Relaxed structures: CrMnSb2

The amount of V in CrMnSb2 was varied, by putting it in place of one Cr atom in cells of 32 and 16 atoms. In each cell the atoms and the lattice relaxed.

V substituting for Cr in CrMnSb2 (Pnnm), 12.5% V, spin-polarized, relaxed in PBEsol:
{"group": "C2/m", "cell": {"a": 11.128, "b": 15.875, "c": 8.862, "beta": 128.88}, "sites": [["Cr", "2b", 0, 0.5, 0], ["Cr", "4g", 0, 0.2487, 0], ["Cr", "4h", 0, 0.1261, 0.5], ["Cr", "4h", 0, 0.3737, 0.5], ["Mn", "4e", 0.25, 0.25, 0], ["Mn", "4i", 0.2487, 0.5, 0.0008], ["Mn", "8j", 0.2491, 0.1242, 0.4981], ["Sb", "4i", 0.0403, 0, 0.3338], ["Sb", "4i", 0.0421, 0.5, 0.3342], ["Sb", "8j", 0.0436, 0.25, 0.3334], ["Sb", "8j", 0.2081, 0.3745, 0.1671], ["Sb", "8j", 0.2112, 0.1247, 0.1669], ["V", "2a", 0, 0, 0]]}

V substituting for Cr in CrMnSb2 (Pnnm), 25% V, spin-polarized, relaxed in PBEsol:
{"group": "C2/m", "cell": {"a": 11.167, "b": 7.929, "c": 6.921, "beta": 90.02}, "sites": [["Cr", "2b", 0, 0.5, 0], ["Cr", "4f", 0.25, 0.25, 0.5], ["Mn", "4h", 0, 0.2497, 0.5], ["Mn", "4i", 0.25, 0, 0.9994], ["Sb", "4i", 0.1246, 0.5, 0.6674], ["Sb", "4i", 0.1249, 0, 0.6662], ["Sb", "8j", 0.1262, 0.2503, 0.168], ["V", "2a", 0, 0, 0]]}
